Crystal record: Mg7HgSe6Te2 (Amm2)

This crystal was modelled from Cd7HgSe6Te2 (Amm2; itself made from Cd4Se3Te by substitution) by replacing Cd by Mg.

We optimised the atoms and lattice with plane-wave PBEsol, keeping the symmetry. We then ran r2SCAN+D3(BJ) on the result. For comparison we relaxed it with the machine-learned potential PET-OMAD-S.

Computing times, on virtual CPUs of a shared Intel Xeon (Granite Rapids) server
Method | k-points | One run
PBEsol | 6×3×3 | 3.5 min on 2 CPUs
r2SCAN+D3(BJ) | 6×3×3 | 96 s on 2 CPUs
PET-OMAD-S | n/a | under 1 s on 1 CPU
One run is the wall time to compute the 16-atom cell from scratch, at fixed geometry with those k-points, plus any analysis of its bands, orbitals and charges, which differs between methods.

Spin-orbit coupling is left out of the properties listed below, though the crystal holds Hg and Te.

The crystal is orthorhombic (Amm2). Its primitive cell in POSCAR format:
Mg7HgSe6Te2
1.0
4.3172 0 0
0 8.6302 6.0393
0 -8.6302 6.0393
Se Mg Te Hg
6 7 2 1
Direct
0.5 0.7567 0.003
0 0.6179 0.6179
0.5 0.4938 0.2528
0.5 0.2528 0.4938
0 0.127 0.127
0.5 0.003 0.7567
0 0.8795 0.1144
0 0.611 0.3723
0.5 0.5159 0.0156
0 0.3723 0.611
0.5 0.2454 0.2454
0 0.1144 0.8795
0.5 0.0156 0.5159
0 0.3752 0.8741
0 0.8741 0.3752
0.5 0.7454 0.7454

Hg has 4 Se at 2.65 to 2.67 Å.

Property | PBEsol | PET-OMAD-S | r2SCAN+D3(BJ)
Band gap (eV) | 1.40 | n/a | 1.96
Formation energy (eV/atom) | −0.978 | −0.979 | n/a
Volume per atom (Å³) | 28.13 | 28.12 | n/a
Bulk modulus (GPa) | n/a | 42 | n/a

In PBEsol the gap is direct; the valence edge is mainly Te p.

At 0 K, PET-OMAD-S finds no imaginary vibration in a supercell of 64 atoms.